Crystal record: SrLa3Si8 (C222)

This crystal was built from SrSi2 (I41/amd) by replacing 75% of the Sr by La in an ordered pattern.

How was it computed?
Structure relaxed by LDA in the program VASP. Relaxed separately: the machine-learned potential MACE-MPA-0.

Computing times, on virtual CPUs of a shared server
Method | k-points | One run
LDA (VASP) | 6×6×6 | 3.6 min on 4 CPUs
MACE-MPA-0 | n/a | under 1 s on 1 CPU
One run is the wall time to compute the 12-atom cell from scratch, at fixed geometry with those k-points, plus any analysis of its bands, orbitals and charges, which differs between methods.

The density of states is a broadened average over interpolated bands, and can be 20% or more from the value at the Fermi level itself.

Where are the atoms?
The crystal is orthorhombic, C222 (No. 21), with a = 6.056 Å, b = 13.651 Å, c = 6.056 Å. Its sites are Si 4h (0, 0.0854, 1/2), 4g (0, 0.4148, 0), 8l (0.251, 0.6656, 0.248); Sr 2c (0, 1/2, 1/2); La 2a (0, 0, 0), 4k (1/4, 1/4, 0.251).

What is known of its stability?
At 0 K, MACE-MPA-0 finds no imaginary vibration in a supercell of 48 atoms.

What does the calculation predict?
Property | Method and value
Formation energy (eV/atom) | LDA gives −0.652, MACE-MPA-0 gives −0.587
Volume per atom (Å³) | LDA gives 20.86, MACE-MPA-0 gives 21.74
Bulk modulus (GPa) | MACE-MPA-0 gives 73
Density of states within 0.4 eV of E_F (states/eV per atom) | LDA gives 0.45

It has no band gap in LDA.